Computed properties of Tl3SeO4F (I4/mcm)

Tl3SeO4F was modelled from K3SeO4F (I4/mcm) by replacing K by Tl.

How was it computed?
Structure relaxed by r2SCAN in the program VASP. Also run on that structure: the hybrid HSE06@PBE (GPAW). Relaxed separately: PBEsol (GPAW) and the machine-learned potential SevenNet-l3i5.

Computing times, on virtual CPUs of a shared Intel Xeon server
Method | k-points | One run
r2SCAN (VASP) | 4×4×4 | not given
PBEsol (GPAW) | 4×4×4 | 4 min on 8 CPUs
LAK (VASP) | 4×4×4 | not given
HSE06@PBE (GPAW) | 2×2×2 | 3.8 min on 6 CPUs
SevenNet-l3i5 | n/a | under 1 s on 1 CPU
One run is the wall time to compute the 18-atom cell from scratch, at fixed geometry with those k-points, plus any analysis of its bands, orbitals and charges, which differs between methods.

A machine-learned potential finds that this structure, once disturbed, distorts and gains at least 19 meV per atom. Spin-orbit coupling is left out of the properties listed below, though the crystal holds Tl.

What does the calculation predict?
Property | r2SCAN | HSE06@PBE | PBEsol | SevenNet-l3i5
Band gap (eV) | 3.33 | 4.09 | 2.67 | n/a
Formation energy (eV/atom) | −1.137 | n/a | −0.976 | −1.030
Volume per atom (Å³) | 18.72 | n/a | 18.21 | 19.89
Harmonic-mean hole mass (m_e) | 0.87 | n/a | 0.83 | n/a

In r2SCAN the valence edge is mainly Tl s, F p and O p; the conduction edge is mainly Tl p and O p.

What is known of its stability?
At 0 K, SevenNet-l3i5 finds it unstable, with imaginary vibration at the zone centre (down to 51i cm⁻¹).

Where are the atoms?
data_Tl3SeO4F
_symmetry_space_group_name_H-M 'I4/mcm'
_symmetry_Int_Tables_number 140
_cell_length_a 7.547
_cell_length_b 7.547
_cell_length_c 11.833
_cell_angle_alpha 90
_cell_angle_beta 90
_cell_angle_gamma 90
loop_
_atom_site_label
_atom_site_fract_x
_atom_site_fract_y
_atom_site_fract_z
O1 0.3733 0.1267 0.1684
F1 0 0 0
Tl1 0 0 0.25
Tl2 0.1959 0.3041 0
Se1 0 0.5 0.25

Se has 4 O at 1.66 Å.